Crystal record: YTa2Ge2 (I4/mmm)

This crystal was derived from LaTa2Ge2 (I4/mmm) by replacing La by Y.

r2SCAN: meta-GGA DFT (our DFT code), gave the structure
PBEsol: plane-wave DFT (our DFT code), relaxed for itself

Computing times, on virtual CPUs of a shared AMD EPYC server
Method | k-points | One run
r2SCAN (our DFT code) | 9×9×9 | 22 s on 1 CPU
PBEsol (our DFT code) | 9×9×9 | 28 s on 1 CPU
mBEEF (VASP) | 9×9×9 | not given
SCAN (GPAW) | 9×9×9 | not given
HSE06 (our DFT code) | 7×7×7 | 38 s on 4 CPUs
One run is the wall time to compute the 5-atom cell from scratch, at fixed geometry with those k-points, plus any analysis of its bands, orbitals and charges, which differs between methods.

The plasma energy is the unscreened one, from the bands' slopes on the Fermi surface, which was sampled on a fine grid of its own, and not on the k-mesh. It is not the plasmon's energy, which is shifted by transitions between bands. Among metals that have been measured, Drude fits to optical data mostly come within 10% of such values for simple and noble metals. They are up to about 40% lower for transition metals and their compounds, and lower still for strongly correlated ones. The mean over directions is a root mean square, and can be far from the value in any one direction: here the values in the basal plane and along c differ by a factor of up to 1.9. Spin-orbit coupling can matter with Ta: in tests on metals with 5d elements, it lowered the plasma energy by 5% typically and 17% at most. The resistivity is only the part that phonons cause in a perfect, ordered crystal, by the Boltzmann equation with harmonic phonons and no thermal expansion. In tests, half of 74 compounds measured 1.1 to 2 times r2SCAN's value, or 1.2 to 2.1 times PBEsol's, in part from their defects. A quarter measured more, carbides often several times as much, and a few about a third less than was computed. Spin-orbit coupling is left out, and can matter with Ta: in tests with Ta, W, Re, Ir and Pt, leaving it out put the resistivity 4 to 36% low. The mean over directions is the inverse of the mean conductivity, and is near a polycrystal's value.

data_YTa2Ge2
_symmetry_space_group_name_H-M 'I4/mmm'
_symmetry_Int_Tables_number 139
_cell_length_a 4.027
_cell_length_b 4.027
_cell_length_c 11.959
_cell_angle_alpha 90
_cell_angle_beta 90
_cell_angle_gamma 90
loop_
_atom_site_label
_atom_site_fract_x
_atom_site_fract_y
_atom_site_fract_z
Ge1 0 0 0.3968
Y1 0 0 0
Ta1 0 0.5 0.25

Method | Formation energy (eV/atom) | Volume per atom (Å³) | Resistivity from phonons at 300 K (mean over directions), in μΩ cm | Drude plasma energy (mean over directions), in eV
r2SCAN | −0.604 | 19.40 | 12.9 | 4.12
PBEsol | −0.579 | 18.97 | 12.2 | 4.23

It has no band gap in r2SCAN, and the states at the Fermi level are mainly Ta d and Y d. It has none in HSE06 either.

At 0 K, r2SCAN finds no imaginary vibration in a supercell of 135 atoms.